Relaxed structures: Li3PS4

Hydrostatic pressure was applied to Li3PS4. The atoms and the lattice relaxed at each pressure.

Li3PS4 (I-42m), at 2.5 GPa, relaxed in PBEsol:
{"group": "I-42m", "cell": {"a": 5.458, "c": 9.652}, "sites": [["Li", "2b", 0, 0, 0.5], ["Li", "4d", 0, 0.5, 0.25], ["P", "2a", 0, 0, 0], ["S", "8i", 0.2175, 0.2175, 0.1207]]}

Li3PS4 (I-42m), at 5 GPa, relaxed in PBEsol (doubtful):
{"group": "I-42m", "cell": {"a": 5.426, "c": 9.282}, "sites": [["Li", "2b", 0, 0, 0.5], ["Li", "4d", 0, 0.5, 0.25], ["P", "2a", 0, 0, 0], ["S", "8i", 0.2194, 0.2194, 0.1231]]}
